Relaxed structures: TaNbAs2

Biaxial strain was applied to TaNbAs2 in the (001) plane. Positive strain is tensile. Indices refer to the conventional cell of the ordered crystal (Imm2). On the tetragonal axes of the simpler crystal in which Nb and Ta aren't told apart, (001) is of the type {001}. The atoms and the rest of the lattice relaxed, so that the only stress is the imposed one.

TaNbAs2 (Imm2), relaxed in rSCAN (GPAW):
{"group": "Imm2", "cell": {"a": 3.438, "b": 3.453, "c": 11.745}, "sites": [["As", "2a", 0, 0, 0.8324], ["As", "2b", 0, 0.5, 0.0828], ["Nb", "2b", 0, 0.5, 0.5002], ["Ta", "2a", 0, 0, 0.2498]]}

TaNbAs2 (Imm2), relaxed in optB88-vdW (SIESTA):
{"group": "Imm2", "cell": {"a": 3.472, "b": 3.489, "c": 11.856}, "sites": [["As", "2a", 0, 0, 0.0828], ["As", "2b", 0, 0.5, 0.8322], ["Nb", "2a", 0, 0, 0.5005], ["Ta", "2b", 0, 0.5, 0.2499]]}

TaNbAs2 (Imm2), -1% biaxial strain in the (001) plane, relaxed in r2SCAN (VASP):
{"group": "Imm2", "cell": {"a": 3.407, "b": 3.421, "c": 11.883}, "sites": [["As", "2a", 0, 0, 0.8329], ["As", "2b", 0, 0.5, 0.0833], ["Nb", "2b", 0, 0.5, 0.4998], ["Ta", "2a", 0, 0, 0.2493]]}

TaNbAs2 (Imm2), -1% biaxial strain in the (001) plane, relaxed in PBEsol (VASP):
{"group": "Imm2", "cell": {"a": 3.391, "b": 3.409, "c": 11.74}, "sites": [["As", "2a", 0, 0, 0.8329], ["As", "2b", 0, 0.5, 0.0828], ["Nb", "2b", 0, 0.5, 0.5001], ["Ta", "2a", 0, 0, 0.2495]]}

TaNbAs2 (Imm2), -1% biaxial strain in the (001) plane, relaxed in optB88-vdW (SIESTA):
{"group": "Imm2", "cell": {"a": 3.438, "b": 3.454, "c": 11.98}, "sites": [["As", "2a", 0, 0, 0.0833], ["As", "2b", 0, 0.5, 0.8327], ["Nb", "2a", 0, 0, 0.4999], ["Ta", "2b", 0, 0.5, 0.2493]]}

TaNbAs2 (Imm2), -0.5% biaxial strain in the (001) plane, relaxed in r2SCAN (VASP):
{"group": "Imm2", "cell": {"a": 3.425, "b": 3.439, "c": 11.819}, "sites": [["As", "2a", 0, 0, 0.8326], ["As", "2b", 0, 0.5, 0.083], ["Nb", "2b", 0, 0.5, 0.5001], ["Ta", "2a", 0, 0, 0.2495]]}

TaNbAs2 (Imm2), -0.5% biaxial strain in the (001) plane, relaxed in PBEsol (VASP):
{"group": "Imm2", "cell": {"a": 3.408, "b": 3.426, "c": 11.674}, "sites": [["As", "2a", 0, 0, 0.0825], ["As", "2b", 0, 0.5, 0.8326], ["Nb", "2a", 0, 0, 0.5003], ["Ta", "2b", 0, 0.5, 0.2499]]}

TaNbAs2 (Imm2), -0.5% biaxial strain in the (001) plane, relaxed in optB88-vdW (SIESTA):
{"group": "Imm2", "cell": {"a": 3.455, "b": 3.471, "c": 11.914}, "sites": [["As", "2a", 0, 0, 0.8324], ["As", "2b", 0, 0.5, 0.083], ["Nb", "2b", 0, 0.5, 0.5002], ["Ta", "2a", 0, 0, 0.2496]]}

TaNbAs2 (Imm2), +0.5% biaxial strain in the (001) plane, relaxed in r2SCAN (VASP):
{"group": "Imm2", "cell": {"a": 3.459, "b": 3.473, "c": 11.705}, "sites": [["As", "2a", 0, 0, 0.0826], ["As", "2b", 0, 0.5, 0.8321], ["Nb", "2a", 0, 0, 0.5004], ["Ta", "2b", 0, 0.5, 0.2501]]}

TaNbAs2 (Imm2), +0.5% biaxial strain in the (001) plane, relaxed in PBEsol (VASP):
{"group": "Imm2", "cell": {"a": 3.442, "b": 3.46, "c": 11.547}, "sites": [["As", "2a", 0, 0, 0.8319], ["As", "2b", 0, 0.5, 0.082], ["Nb", "2b", 0, 0.5, 0.5009], ["Ta", "2a", 0, 0, 0.2505]]}

TaNbAs2 (Imm2), +0.5% biaxial strain in the (001) plane, relaxed in optB88-vdW (SIESTA):
{"group": "Imm2", "cell": {"a": 3.49, "b": 3.506, "c": 11.797}, "sites": [["As", "2a", 0, 0, 0.0825], ["As", "2b", 0, 0.5, 0.8319], ["Nb", "2a", 0, 0, 0.5006], ["Ta", "2b", 0, 0.5, 0.2502]]}

TaNbAs2 (Imm2), +1% biaxial strain in the (001) plane, relaxed in r2SCAN (VASP):
{"group": "Imm2", "cell": {"a": 3.476, "b": 3.49, "c": 11.653}, "sites": [["As", "2a", 0, 0, 0.8319], ["As", "2b", 0, 0.5, 0.0824], ["Nb", "2b", 0, 0.5, 0.5006], ["Ta", "2a", 0, 0, 0.2504]]}

TaNbAs2 (Imm2), +1% biaxial strain in the (001) plane, relaxed in PBEsol (VASP):
{"group": "Imm2", "cell": {"a": 3.459, "b": 3.478, "c": 11.482}, "sites": [["As", "2a", 0, 0, 0.0818], ["As", "2b", 0, 0.5, 0.8316], ["Nb", "2a", 0, 0, 0.5011], ["Ta", "2b", 0, 0.5, 0.2508]]}

TaNbAs2 (Imm2), +1% biaxial strain in the (001) plane, relaxed in LDA (GPAW):
{"group": "Imm2", "cell": {"a": 3.435, "b": 3.45, "c": 11.41}, "sites": [["As", "2a", 0, 0, 0.0818], ["As", "2b", 0, 0.5, 0.8317], ["Nb", "2a", 0, 0, 0.5011], ["Ta", "2b", 0, 0.5, 0.2508]]}

TaNbAs2 (Imm2), +1% biaxial strain in the (001) plane, relaxed in rSCAN (GPAW):
{"group": "Imm2", "cell": {"a": 3.472, "b": 3.487, "c": 11.638}, "sites": [["As", "2a", 0, 0, 0.832], ["As", "2b", 0, 0.5, 0.0824], ["Nb", "2b", 0, 0.5, 0.5006], ["Ta", "2a", 0, 0, 0.2503]]}

TaNbAs2 (Imm2), +1% biaxial strain in the (001) plane, relaxed in optB88-vdW (SIESTA):
{"group": "Imm2", "cell": {"a": 3.507, "b": 3.524, "c": 11.741}, "sites": [["As", "2a", 0, 0, 0.8316], ["As", "2b", 0, 0.5, 0.0823], ["Nb", "2b", 0, 0.5, 0.5009], ["Ta", "2a", 0, 0, 0.2504]]}

TaNbAs2 (Imm2), +1% biaxial strain in the (001) plane, other dimensions held, relaxed in r2SCAN (VASP):
{"group": "Imm2", "cell": {"a": 3.476, "b": 3.49, "c": 11.759}, "sites": [["As", "2a", 0, 0, 0.8321], ["As", "2b", 0, 0.5, 0.0827], ["Nb", "2b", 0, 0.5, 0.5004], ["Ta", "2a", 0, 0, 0.2501]]}

TaNbAs2 (Imm2), +1% biaxial strain in the (001) plane, other dimensions held, relaxed in PBEsol (VASP):
{"group": "Imm2", "cell": {"a": 3.459, "b": 3.478, "c": 11.616}, "sites": [["As", "2a", 0, 0, 0.832], ["As", "2b", 0, 0.5, 0.0821], ["Nb", "2b", 0, 0.5, 0.5008], ["Ta", "2a", 0, 0, 0.2504]]}

TaNbAs2 (Imm2), +1% biaxial strain in the (001) plane, other dimensions held, relaxed in optB88-vdW (SIESTA):
{"group": "Imm2", "cell": {"a": 3.507, "b": 3.524, "c": 11.856}, "sites": [["As", "2a", 0, 0, 0.8319], ["As", "2b", 0, 0.5, 0.0826], ["Nb", "2b", 0, 0.5, 0.5006], ["Ta", "2a", 0, 0, 0.2501]]}
